Computed properties of Fe2Co2Pd4As3P (Fmm2)

This crystal was built from FeCoPd2P2 (P-4m2) by replacing 75% of the P by As in an ordered pattern.

How was it computed?
Structure relaxed by r2SCAN in our DFT code. Relaxed separately: the hybrid HSE06 (our DFT code) and PBEsol (our DFT code).

Computing times, on virtual CPUs of a shared AMD EPYC server
Method | k-points | One run
r2SCAN (our DFT code) | 7×7×7 | 3.3 min on 1 CPU
PBEsol (our DFT code) | 7×7×7 | 2.4 min on 1 CPU
OFR2 (VASP) | 7×7×7 | not given
r2SCAN (our DFT code, second run) | 7×7×7 | 2.5 min on 1 CPU
HSE06 (our DFT code) | 7×7×7 | 5.2 min on 12 CPUs
One run is the wall time to compute the 12-atom cell from scratch, at fixed geometry with those k-points, plus any analysis of its bands, orbitals and charges, which differs between methods.

The properties listed below are for a state with no moment on Co or Fe. The formation energy's elemental references include orthorhombic P. HSE06 tends to make a metal's bands too wide and its moments too large, so a GGA is often nearer to measurement. The density of states is a broadened average over interpolated bands, and can be 20% or more from the value at the Fermi level itself.

Where are the atoms?
data_Fe2Co2Pd4As3P
_symmetry_space_group_name_H-M 'Fmm2'
_symmetry_Int_Tables_number 42
_cell_length_a 7.327
_cell_length_b 7.377
_cell_length_c 11.992
_cell_angle_alpha 90
_cell_angle_beta 90
_cell_angle_gamma 90
loop_
_atom_site_label
_atom_site_fract_x
_atom_site_fract_y
_atom_site_fract_z
As1 0.25 0.25 0.3609
As2 0 0 0.1361
P1 0 0 0.6446
Fe1 0.2536 0 0.2466
Co1 0 0.2537 0.2451
Pd1 0.25 0.25 0.0636
Pd2 0 0 0.9353
Pd3 0 0 0.4515

What does the calculation predict?
Property | Method and value
Formation energy (eV/atom) | r2SCAN gives −0.250, HSE06 gives −0.145, PBEsol gives −0.410
Volume per atom (Å³) | r2SCAN gives 13.50, HSE06 gives 13.22, PBEsol gives 13.19
Bulk modulus (GPa) | r2SCAN gives 172, PBEsol gives 189
Density of states within 0.4 eV of E_F (states/eV per atom) | r2SCAN gives 0.74, HSE06 gives 0.40, PBEsol gives 0.85

It has no band gap in r2SCAN, and the states at the Fermi level are mainly Fe d and Co d. It has none in HSE06 either.

What is known of its stability?
At 0 K, PBEsol finds no imaginary vibration at the zone centre. Its r2SCAN energy of mixing from FeCoPd2P2 and FeCoPd2As2 in the P-4m2 structure is +32 meV/atom.